Relaxed structures: MoSSe

In MoSSe, one Se atom in 8 was replaced by P, As or Sb. All runs used one cell of 24 atoms, in which the atoms and the lattice relaxed.

P substituting for Se in MoSSe (P-3m1), 1 in 8, relaxed in PBE+D3(BJ) (VASP):
{"group": "P3m1", "cell": {"a": 6.434, "c": 12.165}, "sites": [["Mo", "1a", 0, 0, 0.7403], ["Mo", "1b", "1/3", "2/3", 0.2576], ["Mo", "3d", 0.33, 0.165, 0.2584], ["Mo", "3d", 0.5002, 0.0004, 0.7411], ["P", "1a", 0, 0, 0.1289], ["S", "1a", 0, 0, 0.3845], ["S", "1b", "1/3", "2/3", 0.616], ["S", "3d", 0.0027, 0.5013, 0.382], ["S", "3d", 0.3339, 0.167, 0.6157], ["Se", "1b", "1/3", "2/3", 0.881], ["Se", "3d", 0.3313, 0.1657, 0.8818], ["Se", "3d", 0.5004, 0.0008, 0.1182]]}

As substituting for Se in MoSSe (P-3m1), 1 in 8, relaxed in PBE+D3(BJ) (VASP):
{"group": "P3m1", "cell": {"a": 6.443, "c": 12.219}, "sites": [["As", "1a", 0, 0, 0.1182], ["Mo", "1a", 0, 0, 0.7393], ["Mo", "1b", "1/3", "2/3", 0.2607], ["Mo", "3d", 0.3323, 0.1661, 0.2618], ["Mo", "3d", 0.5001, 0.0002, 0.7392], ["S", "1a", 0, 0, 0.3842], ["S", "1b", "1/3", "2/3", 0.6151], ["S", "3d", 0.0023, 0.5012, 0.384], ["S", "3d", 0.3333, 0.1667, 0.615], ["Se", "1b", "1/3", "2/3", 0.8791], ["Se", "3d", 0.3328, 0.1664, 0.8796], ["Se", "3d", 0.5003, 0.0005, 0.1215]]}

Sb substituting for Se in MoSSe (P-3m1), 1 in 8, relaxed in PBE+D3(BJ) (VASP) (doubtful):
{"group": "P3m1", "cell": {"a": 6.443, "c": 12.418}, "sites": [["Mo", "1a", 0, 0, 0.7375], ["Mo", "1b", "1/3", "2/3", 0.2647], ["Mo", "3d", 0.0004, 0.5002, 0.7363], ["Mo", "3d", 0.3344, 0.1672, 0.2669], ["S", "1a", 0, 0, 0.3861], ["S", "1b", "1/3", "2/3", 0.6141], ["S", "3d", 0.0021, 0.501, 0.3872], ["S", "3d", 0.3327, 0.1664, 0.6144], ["Sb", "1a", 0, 0, 0.1031], ["Se", "1b", "1/3", "2/3", 0.8749], ["Se", "3d", 0.0001, 0.5001, 0.1271], ["Se", "3d", 0.3352, 0.1676, 0.8746]]}
